Relaxed structures: Ti

In pure Ti, a fraction x of the Ti atoms was replaced by Co. Every composition used one cell of 4 atoms, and the atoms and the lattice relaxed.

TiCo (P4/mmm), spin-polarized, relaxed in PBEsol (VASP):
{"group": "P4/mmm", "cell": {"a": 2.941, "c": 2.923}, "sites": [["Co", "1d", 0.5, 0.5, 0.5], ["Ti", "1a", 0, 0, 0]]}
